Relaxed structures: ZrS3

In ZrS3, a fraction x of the Zr atoms was replaced by Ti. Every composition used one cell of 8 atoms with 2 of these sites, and the atoms and the lattice relaxed.

ZrS3 (P21/m), relaxed in LDA (GPAW):
{"group": "P2_1/m", "cell": {"a": 5.006, "b": 3.571, "c": 8.797, "beta": 97.14}, "sites": [["S", "2e", 0.033, 0.75, 0.8316], ["S", "2e", 0.2625, 0.25, 0.5558], ["S", "2e", 0.3812, 0.25, 0.1646], ["Zr", "2e", 0.2157, 0.75, 0.3428]]}

ZrTiS6 (Pm), relaxed in HSE06+D3 (VASP):
{"group": "Pm", "cell": {"a": 5.043, "b": 3.503, "c": 9.043, "beta": 96.69}, "sites": [["S", "1a", 0.2584, 0, 0.5419], ["S", "1a", 0.382, 0, 0.1842], ["S", "1a", 0.9838, 0, 0.1858], ["S", "1b", 0.0232, 0.5, 0.8247], ["S", "1b", 0.6173, 0.5, 0.8274], ["S", "1b", 0.7368, 0.5, 0.4404], ["Ti", "1b", 0.2178, 0.5, 0.3469], ["Zr", "1a", 0.7807, 0, 0.6487]]}

ZrTiS6 (Pm), relaxed in rVV10 (our DFT code):
{"group": "Pm", "cell": {"a": 5.122, "b": 3.562, "c": 8.964, "beta": 96.79}, "sites": [["S", "1a", 0.2586, 0, 0.5437], ["S", "1a", 0.381, 0, 0.174], ["S", "1a", 0.9796, 0, 0.178], ["S", "1b", 0.0281, 0.5, 0.8315], ["S", "1b", 0.6186, 0.5, 0.8375], ["S", "1b", 0.736, 0.5, 0.4396], ["Ti", "1b", 0.2173, 0.5, 0.3429], ["Zr", "1a", 0.7808, 0, 0.6528]]}

ZrTiS6 (Pm), relaxed in LDA (GPAW):
{"group": "Pm", "cell": {"a": 4.921, "b": 3.46, "c": 8.686, "beta": 97.08}, "sites": [["S", "1a", 0.2589, 0, 0.5446], ["S", "1a", 0.3831, 0, 0.1718], ["S", "1a", 0.9686, 0, 0.1752], ["S", "1b", 0.0397, 0.5, 0.8338], ["S", "1b", 0.6179, 0.5, 0.8413], ["S", "1b", 0.7348, 0.5, 0.4377], ["Ti", "1b", 0.2144, 0.5, 0.3405], ["Zr", "1a", 0.7828, 0, 0.6551]]}

ZrTiS6 (Pm), relaxed in vdW-DF3-opt1 (Quantum ESPRESSO):
{"group": "Pm", "cell": {"a": 5.023, "b": 3.502, "c": 8.844, "beta": 97.1}, "sites": [["S", "1a", 0.2591, 0, 0.5443], ["S", "1a", 0.381, 0, 0.1744], ["S", "1a", 0.9727, 0, 0.1777], ["S", "1b", 0.0353, 0.5, 0.8318], ["S", "1b", 0.6193, 0.5, 0.838], ["S", "1b", 0.7351, 0.5, 0.4382], ["Ti", "1b", 0.2152, 0.5, 0.3425], ["Zr", "1a", 0.7825, 0, 0.6531]]}

TiS3 (P21/m), relaxed in LDA (GPAW):
{"group": "P2_1/m", "cell": {"a": 4.827, "b": 3.34, "c": 8.566, "beta": 97.2}, "sites": [["S", "2e", 0.0388, 0.75, 0.8265], ["S", "2e", 0.262, 0.25, 0.5517], ["S", "2e", 0.3844, 0.25, 0.1676], ["Ti", "2e", 0.2153, 0.75, 0.3433]]}
